Computed properties of Co5Ag6Ni (P3m1)

Co5Ag6Ni was built from Co5Ag6Cu (P3m1; itself made from Ag by substitution) by replacing Cu by Ni.

How was it computed?
VASP relaxed the cell in PBE, with PBE PAW potentials (Co, Ni, Ag), a 500 eV cutoff, Gaussian smearing of 0.1 eV. A copy was also relaxed with the machine-learned potential PET-OMat-S.

Computing times, on virtual CPUs of a shared server
Method | k-points | Work | Runs | Total CPU time
PBE (VASP) | 15×15×1 | 6 cells of 12 atoms, relaxed | 29 | 11 h
PET-OMat-S | n/a | 6 cells of 12 atoms, relaxed, some with phonons and elastic constants | 273 | 1.6 min
This crystal was computed as one of a series. A total includes any relaxation, mostly from another method's geometry, and further runs for band edges, spin states, other properties or references, whose cells and meshes can differ.

The spins were started parallel, and another order may lie lower.

Where are the atoms?
data_Co5Ag6Ni
_symmetry_space_group_name_H-M 'P3m1'
_symmetry_Int_Tables_number 156
_cell_length_a 2.735
_cell_length_b 2.735
_cell_length_c 26.865
_cell_angle_alpha 90
_cell_angle_beta 90
_cell_angle_gamma 120
loop_
_atom_site_label
_atom_site_fract_x
_atom_site_fract_y
_atom_site_fract_z
Co1 0 0 0.9928
Co2 0 0 0.1636
Co3 0.6667 0.3333 0.5929
Co4 0 0 0.6599
Co5 0.6667 0.3333 0.9257
Ni1 0 0 0.3308
Ag1 0.3333 0.6667 0.079
Ag2 0.6667 0.3333 0.2482
Ag3 0 0 0.5076
Ag4 0.3333 0.6667 0.4131
Ag5 0 0 0.8404
Ag6 0.3333 0.6667 0.7458

What is known of its stability?
At 0 K, PET-OMat-S finds no imaginary vibration at the zone centre. In PBE it is unstable against its elements.

What does the calculation predict?
Property | Method and value
Formation energy (eV/atom) | PBE gives 0.289, PET-OMat-S gives 0.294
Spin moment per atom (μB) | PBE gives 0.76
Volume per atom (Å³) | PBE gives 14.50, PET-OMat-S gives 14.43
Bulk modulus (GPa) | PET-OMat-S gives 124

It has no band gap in PBE, and the states at the Fermi level are mainly Co d and Ni d.